Crystal record: Y2Sc2AlInN6 (Cm)

Y2Sc2AlInN6 was derived from Y2Sc3InN6 (C2/m; itself made from ScN by substitution) by replacing 33.3% of the Sc by Al in an ordered pattern.

Method
Structure relaxed by r2SCAN in the program VASP. Also run on that structure: the hybrid PBE0 (VASP). Relaxed separately: PBEsol (VASP).

Computing times, on virtual CPUs of a shared Intel Xeon server
Method | k-points | One run
r2SCAN (VASP) | 8×5×8 | not given
r2SCAN (GPAW) | 8×5×8 | 31 min on 8 CPUs
PBEsol (VASP) | 8×5×8 | not given
r2SCAN+rVV10 (VASP) | 8×5×8 | not given
PBE0 (VASP) | 5×3×5 | not given
One run is the wall time to compute the 12-atom cell from scratch, at fixed geometry with those k-points, plus any analysis of its bands, orbitals and charges, which differs between methods.

Structure
The crystal is monoclinic (Cm). Its primitive cell in fractional coordinates:
a, b, c = 3.253, 5.679, 8.612 Å; α, β, γ = 109.04°, 100.89°, 90°
N 0.4179 0.0739 0.8358
N 0.7495 0.7291 0.4991
N 0.5788 0.9186 0.1576
N 0.0922 0.3941 0.1845
N 0.9148 0.5913 0.8295
N 0.2436 0.268 0.4872
Al 0.673 0.3545 0.346
Sc 0.0029 0.0073 0.0059
Sc 0.3343 0.6693 0.6686
Y 0.832 0.1713 0.6641
Y 0.1618 0.8258 0.3236
In 0.4991 0.4966 0.9983

Properties
Property | Method and value
Band gap (eV) | r2SCAN gives 1.24, PBE0 gives 2.55, PBEsol gives 0.68
Formation energy (eV/atom) | r2SCAN gives −1.511, PBEsol gives −1.404
Volume per atom (Å³) | r2SCAN gives 12.28, PBEsol gives 12.04
Harmonic-mean electron mass (m_e) | r2SCAN gives 0.376, PBEsol gives 0.328
Harmonic-mean hole mass (m_e) | r2SCAN gives 0.52, PBEsol gives 0.47

In r2SCAN the gap is indirect; the valence edge is mainly N p; the conduction edge is mainly Y d and Sc d.

Stability
At 0 K, the machine-learned potential PET-OMat-S finds no imaginary vibration in a supercell of 24 atoms. Its r2SCAN energy of mixing from Y2Sc3InN6 and Y2Al3InN6 in the C2/m structure is +42 meV/atom.